Trigonal Sn2Hg2SeTe3 from first principles

This crystal was built from Sn2Ge2SeTe3 (Cm; itself made from GeTe by substitution) by replacing Ge by Hg.

Method
Our DFT code relaxed the cell in r2SCAN+rVV10, with our DFT code's soft PAW datasets, plane waves to 500 eV, Gaussian smearing of 0.1 eV. A copy was also relaxed with rVV10 (our DFT code).

Computing times, on virtual CPUs of a shared AMD EPYC server
Method | k-points | One run
r2SCAN+rVV10 (our DFT code) | 11×11×11 | 5.3 min on 2 CPUs
r2SCAN+rVV10 (VASP) | 11×11×11 | not given
rVV10 (our DFT code) | 11×11×11 | 2.4 min on 2 CPUs
r2SCAN+rVV10+SOC (our DFT code) | 11×11×11 | 90 s on 8 CPUs
HSE12+SOC (our DFT code) | 6×6×6 | 4.9 min on 16 CPUs
HSE06 (our DFT code) | 10×10×10 | 2.2 min on 16 CPUs
One run is the wall time to compute the 8-atom cell from scratch, at fixed geometry with those k-points, plus any analysis of its bands, orbitals and charges, which differs between methods.

The density of states is a broadened average over interpolated bands, and can be 20% or more from the value at the Fermi level itself.

Structure
Trigonal, R3m (No. 160, hexagonal axes), with a = 4.309 Å, c = 41.872 Å
Hg 3a (0, 0, 0.0326), 3a (0, 0, 0.5275)
Se 3a (0, 0, 0.4040)
Sn 3a (0, 0, 0.2802), 3a (0, 0, 0.7748)
Te 3a (0, 0, 0.6564), 3a (0, 0, 0.9038), 3a (0, 0, 0.1518)

Properties
Method | Formation energy (eV/atom) | Volume per atom (Å³) | Density of states at E_F (states/eV per atom)
r2SCAN+rVV10 | −0.210 | 28.06 | 0.37
rVV10 | −0.179 | 30.12 | 0.42

It has no band gap in r2SCAN+rVV10. It has none in HSE06 either.